NiAgRu3 (Cm)

NiAgRu3 was modelled from NiAgCu3 (Cm; itself made from Cu by substitution) by replacing Cu by Ru.

Method
PBEsol: plane-wave DFT (Quantum ESPRESSO), gave the structure
MACE-MPA-0: machine-learned potential, relaxed for itself

Computing times, on virtual CPUs of a shared Intel Xeon server
Method | k-points | One run
PBEsol (Quantum ESPRESSO) | 15×15×15 | 6.8 min on 16 CPUs
MACE-MPA-0 | n/a | under 1 s on 1 CPU
One run is the wall time to compute the 5-atom cell from scratch, at fixed geometry with those k-points, plus any analysis of its bands, orbitals and charges, which differs between methods.

The properties listed below are for a state with no moment on Ni. The density of states is a broadened average over interpolated bands, and can be 20% or more from the value at the Fermi level itself.

Structure
The crystal is monoclinic (Cm). Its primitive cell in extended XYZ format, in Å:
5
Lattice="0 -2.6775 0 -4.4414 1.3387 0.0433 -1.1584 1.3387 -5.6717" pbc="T T T"
Ni -1.95 -1.339 -1.082
Ru -1.186 -1.339 -5.539
Ru -3.566 1.339 -4.665
Ru -1.65 0 -3.451
Ag -4.006 0 -2.192

Properties
Property | PBEsol | MACE-MPA-0
Formation energy (eV/atom) | 0.328 | 0.323
Volume per atom (Å³) | 13.52 | 14.08
Bulk modulus (GPa) | n/a | 196
Density of states at E_F (states/eV per atom) | 1.14 | n/a

It has no band gap in PBEsol, and the states at the Fermi level are mainly Ru d and Ni d.

Stability
At 0 K, MACE-MPA-0 finds no imaginary vibration in a supercell of 80 atoms. In PBEsol it is unstable against its elements.